Relaxed structures: MoReS4

A uniaxial stress strained MoReS4 along [100]. Positive strain is tensile. Indices refer to the conventional cell of the ordered crystal (Pm). On the hexagonal axes of the simpler crystal in which Mo and Re aren't told apart, [100] is of the type <10-10>. The atoms and the rest of the lattice relaxed, so that the only stress is the imposed one.

MoReS4 (Pm), relaxed in LDA (GPAW):
{"group": "Pm", "cell": {"a": 5.398, "b": 3.077, "c": 6.259, "beta": 106.65}, "sites": [["Mo", "1b", 0.5182, 0.5, 0.0015], ["Re", "1a", 0.9804, 0, 0], ["S", "1a", 0.5769, 0, 0.7295], ["S", "1a", 0.7579, 0, 0.2719], ["S", "1b", 0.0843, 0.5, 0.7492], ["S", "1b", 0.2502, 0.5, 0.2519]]}

MoReS4 (Pm), -1% uniaxial strain along [100], relaxed in r2SCAN+D3(BJ) (VASP):
{"group": "Pm", "cell": {"a": 5.468, "b": 3.158, "c": 6.392, "beta": 106.6}, "sites": [["Mo", "1b", 0.5187, 0.5, 0.0013], ["Re", "1a", 0.9818, 0, 0.0001], ["S", "1a", 0.5787, 0, 0.7375], ["S", "1a", 0.7551, 0, 0.2639], ["S", "1b", 0.0855, 0.5, 0.756], ["S", "1b", 0.2481, 0.5, 0.2452]]}

MoReS4 (Pm), -1% uniaxial strain along [100], relaxed in PBE+D3(BJ) (VASP):
{"group": "Pm", "cell": {"a": 5.41, "b": 3.12, "c": 6.285, "beta": 106.69}, "sites": [["Mo", "1b", 0.5178, 0.5, 0.0015], ["Re", "1a", 0.9822, 0, 0], ["S", "1a", 0.5753, 0, 0.7281], ["S", "1a", 0.7578, 0, 0.2731], ["S", "1b", 0.0834, 0.5, 0.7468], ["S", "1b", 0.2515, 0.5, 0.2543]]}

MoReS4 (Pm), -0.5% uniaxial strain along [100], relaxed in r2SCAN+D3(BJ) (VASP):
{"group": "Pm", "cell": {"a": 5.496, "b": 3.154, "c": 6.388, "beta": 106.62}, "sites": [["Mo", "1b", 0.5188, 0.5, 0.0013], ["Re", "1a", 0.9813, 0, 0.0001], ["S", "1a", 0.5793, 0, 0.7377], ["S", "1a", 0.7548, 0, 0.2638], ["S", "1b", 0.0862, 0.5, 0.7562], ["S", "1b", 0.2477, 0.5, 0.2449]]}

MoReS4 (Pm), -0.5% uniaxial strain along [100], relaxed in PBE+D3(BJ) (VASP):
{"group": "Pm", "cell": {"a": 5.437, "b": 3.117, "c": 6.278, "beta": 106.73}, "sites": [["Mo", "1b", 0.518, 0.5, 0.0015], ["Re", "1a", 0.9814, 0, 0], ["S", "1a", 0.5757, 0, 0.7282], ["S", "1a", 0.7576, 0, 0.2731], ["S", "1b", 0.084, 0.5, 0.7473], ["S", "1b", 0.2512, 0.5, 0.2539]]}

MoReS4 (Pm), +0.5% uniaxial strain along [100], relaxed in r2SCAN+D3(BJ) (VASP):
{"group": "Pm", "cell": {"a": 5.551, "b": 3.145, "c": 6.374, "beta": 106.7}, "sites": [["Mo", "1b", 0.5186, 0.5, 0.0013], ["Re", "1a", 0.9804, 0, 0.0001], ["S", "1a", 0.5803, 0, 0.738], ["S", "1a", 0.7544, 0, 0.2636], ["S", "1b", 0.087, 0.5, 0.7566], ["S", "1b", 0.2472, 0.5, 0.2444]]}

MoReS4 (Pm), +0.5% uniaxial strain along [100], relaxed in PBE+D3(BJ) (VASP):
{"group": "Pm", "cell": {"a": 5.492, "b": 3.111, "c": 6.263, "beta": 106.84}, "sites": [["Mo", "1b", 0.5183, 0.5, 0.0015], ["Re", "1a", 0.98, 0, 0], ["S", "1a", 0.5765, 0, 0.7282], ["S", "1a", 0.7574, 0, 0.2732], ["S", "1b", 0.085, 0.5, 0.7481], ["S", "1b", 0.2507, 0.5, 0.253]]}

MoReS4 (Pm), +1% uniaxial strain along [100], relaxed in r2SCAN+D3(BJ) (VASP):
{"group": "Pm", "cell": {"a": 5.578, "b": 3.141, "c": 6.367, "beta": 106.75}, "sites": [["Mo", "1b", 0.5185, 0.5, 0.0013], ["Re", "1a", 0.98, 0, 0.0001], ["S", "1a", 0.5808, 0, 0.7381], ["S", "1a", 0.7543, 0, 0.2635], ["S", "1b", 0.0874, 0.5, 0.7568], ["S", "1b", 0.2469, 0.5, 0.2442]]}

MoReS4 (Pm), +1% uniaxial strain along [100], relaxed in PBE+D3(BJ) (VASP):
{"group": "Pm", "cell": {"a": 5.519, "b": 3.108, "c": 6.255, "beta": 106.89}, "sites": [["Mo", "1b", 0.5183, 0.5, 0.0015], ["Re", "1a", 0.9795, 0, 0], ["S", "1a", 0.577, 0, 0.7283], ["S", "1a", 0.7572, 0, 0.2731], ["S", "1b", 0.0856, 0.5, 0.7484], ["S", "1b", 0.2504, 0.5, 0.2526]]}

MoReS4 (Pm), +1% uniaxial strain along [100], relaxed in LDA (GPAW):
{"group": "Pm", "cell": {"a": 5.451, "b": 3.072, "c": 6.242, "beta": 106.77}, "sites": [["Mo", "1b", 0.5185, 0.5, 0.0015], ["Re", "1a", 0.9791, 0, 0], ["S", "1a", 0.5776, 0, 0.7294], ["S", "1a", 0.7577, 0, 0.272], ["S", "1b", 0.0853, 0.5, 0.7499], ["S", "1b", 0.2497, 0.5, 0.2511]]}

MoReS4 (Pm), +1% uniaxial strain along [100], other dimensions held, relaxed in r2SCAN+D3(BJ) (VASP):
{"group": "Pm", "cell": {"a": 5.578, "b": 3.148, "c": 6.387, "beta": 106.82}, "sites": [["Mo", "1b", 0.5185, 0.5, 0.0012], ["Re", "1a", 0.9803, 0, 0.0002], ["S", "1a", 0.5806, 0, 0.7392], ["S", "1a", 0.7545, 0, 0.2624], ["S", "1b", 0.087, 0.5, 0.7577], ["S", "1b", 0.2471, 0.5, 0.2434]]}

MoReS4 (Pm), +1% uniaxial strain along [100], other dimensions held, relaxed in PBE+D3(BJ) (VASP):
{"group": "Pm", "cell": {"a": 5.519, "b": 3.114, "c": 6.276, "beta": 106.95}, "sites": [["Mo", "1b", 0.5184, 0.5, 0.0015], ["Re", "1a", 0.9795, 0, 0], ["S", "1a", 0.5767, 0, 0.7292], ["S", "1a", 0.7574, 0, 0.2722], ["S", "1b", 0.0852, 0.5, 0.7493], ["S", "1b", 0.2507, 0.5, 0.2518]]}
